Crystal record: Sc6GaAlC2 (P4/mmm)

The starting structure is that of Sc3AlC (Pm-3m), with half of the Al replaced by Ga in one ordered arrangement.

Method
The geometry is from PBEsol (GPAW, 550 eV cutoff) under symmetry constraints. Single-point runs followed with r2SCAN (VASP). Values from the machine-learned potential PET-OMat-S follow a separate relaxation.

Computing times, on virtual CPUs of a shared server
Method | k-points | One run
PBEsol (GPAW) | 7×7×3 | 5.8 min on 2 CPUs
r2SCAN (VASP) | 7×7×3 | not given
PET-OMat-S | n/a | under 1 s on 1 CPU
One run is the wall time to compute the 10-atom cell from scratch, at fixed geometry with those k-points, plus any analysis of its bands, orbitals and charges, which differs between methods.

The density of states is a broadened average over interpolated bands, and can be 20% or more from the value at the Fermi level itself. The orbitals' densities at the program's own Fermi level add up to more than the PBEsol density of states. Two such values in three are over 10% too low, and some by half. The formation energy's elemental references include diamond-cubic C.

Properties
Formation energy (eV/atom): PBEsol gives −0.672, PET-OMat-S gives −0.654
Volume per atom (Å³): PBEsol gives 17.64, PET-OMat-S gives 18.20
Bulk modulus (GPa): PET-OMat-S gives 98
Density of states at E_F (states/eV per atom): PBEsol gives 0.19, r2SCAN gives 0.12

It has no band gap in PBEsol, and the states at the Fermi level are mainly Sc d.

Stability
At 0 K, PET-OMat-S finds no imaginary vibration in a supercell of 40 atoms.

Structure
{"space_group": "P4/mmm (No. 123)", "abc_angstrom": [4.451, 4.451, 8.903], "angles": [90, 90, 90], "sites": [["C", "2h", 0.5, 0.5, 0.2506], ["Al", "1a", 0, 0, 0], ["Sc", "1c", 0.5, 0.5, 0], ["Sc", "4i", 0, 0.5, 0.2523], ["Sc", "1d", 0.5, 0.5, 0.5], ["Ga", "1b", 0, 0, 0.5]]}